Relaxed structures: HgI2

In HgI2, every I atom was replaced by Cl or Br. Each began in the structure of HgI2, and the atoms and the lattice relaxed within its symmetry.

HgI2 (P42/nmc), relaxed in rev-vdW-DF2 (Quantum ESPRESSO):
{"group": "P4_2/nmc", "origin": 2, "cell": {"a": 4.432, "c": 12.438}, "sites": [["Hg", "2a", 0.25, 0.75, 0.25], ["I", "4d", 0.25, 0.25, 0.1065]]}

HgI2 (P42/nmc), relaxed in LDA (VASP):
{"group": "P4_2/nmc", "origin": 2, "cell": {"a": 4.357, "c": 11.842}, "sites": [["Hg", "2a", 0.25, 0.75, 0.25], ["I", "4d", 0.25, 0.25, 0.1031]]}

HgCl2 (P42/nmc), unstable to distortion according to a learned potential, relaxed in rev-vdW-DF2 (Quantum ESPRESSO):
{"group": "P4_2/nmc", "origin": 2, "cell": {"a": 4.22, "c": 9.432}, "sites": [["Cl", "4d", 0.25, 0.25, 0.1001], ["Hg", "2a", 0.25, 0.75, 0.25]]}

HgBr2 (P42/nmc), relaxed in rev-vdW-DF2 (Quantum ESPRESSO):
{"group": "P4_2/nmc", "origin": 2, "cell": {"a": 4.184, "c": 11.42}, "sites": [["Br", "4d", 0.25, 0.25, 0.105], ["Hg", "2a", 0.25, 0.75, 0.25]]}

HgBr2 (P42/nmc), relaxed in LDA (VASP):
{"group": "P4_2/nmc", "origin": 2, "cell": {"a": 4.125, "c": 10.72}, "sites": [["Br", "4d", 0.25, 0.25, 0.0997], ["Hg", "2a", 0.25, 0.75, 0.25]]}
